Relaxed structures: Bi3SbS2Te4

Shear strain was applied to Bi3SbS2Te4 between [100] and [010]. The strain is the decrease of the right angle between them, in hundredths of a radian. Indices refer to the conventional cell of the ordered crystal (Cm). Only the atoms relaxed in the strained cells.

Bi3SbS2Te4 (Cm), relaxed in LDA (VASP):
{"group": "Cm", "cell": {"a": 19.49, "b": 4.209, "c": 7.277, "beta": 98.2}, "sites": [["Bi", "2a", 0.0867, 0.5, 0.184], ["Bi", "2a", 0.1031, 0, 0.7151], ["Bi", "2a", 0.3999, 0.5, 0.2755], ["S", "2a", 0.3274, 0, 0.0874], ["S", "2a", 0.4941, 0.5, 0.0003], ["Sb", "2a", 0.402, 0, 0.82], ["Te", "2a", 0.1811, 0, 0.3882], ["Te", "2a", 0.1944, 0.5, 0.9156], ["Te", "2a", 0.3159, 0.5, 0.6116], ["Te", "2a", 0.4953, 0, 0.5022]]}

Bi3SbS2Te4 (Cm), +1.12% shear strain between [100] and [010], relaxed in LDA (VASP):
10
Lattice="0.0236 4.2089 0 -1.0383 -0.0058 7.2024 9.7312 -2.0499 0.0003" pbc="T T T"
S 9.638 2.157 0.004
S 6.289 0.059 0.63
Bi 1.511 2.106 1.324
Bi 7.517 2.161 1.985
Te 3.126 -0.005 2.795
Te 9.131 0.054 3.617
Te 5.533 2.154 4.406
Bi 1.267 -0.004 5.15
Sb 6.982 0.044 5.908
Te 2.85 2.097 6.593

Bi3SbS2Te4 (Cm), +2.25% shear strain between [100] and [010], relaxed in LDA (VASP):
10
Lattice="0.0474 4.2089 0 -1.0383 -0.0117 7.2024 9.7193 -1.9949 0.0003" pbc="T T T"
S 9.652 2.212 0.004
S 6.292 0.12 0.63
Bi 1.522 2.106 1.324
Bi 7.528 2.217 1.986
Te 3.124 -0.009 2.795
Te 9.13 0.109 3.616
Te 5.548 2.205 4.409
Bi 1.263 -0.009 5.148
Sb 6.986 0.09 5.909
Te 2.858 2.086 6.591

Bi3SbS2Te4 (Cm), +3.38% shear strain between [100] and [010], relaxed in LDA (VASP):
10
Lattice="0.0712 4.2089 0 -1.0383 -0.0175 7.2024 9.7074 -1.9399 0.0003" pbc="T T T"
S 9.662 2.267 0.004
S 6.297 0.18 0.633
Bi 1.531 2.106 1.321
Bi 7.54 2.273 1.99
Te 3.12 -0.015 2.791
Te 9.131 0.162 3.616
Te 5.564 2.259 4.413
Bi 1.261 -0.016 5.146
Sb 6.99 0.138 5.912
Te 2.867 2.075 6.588
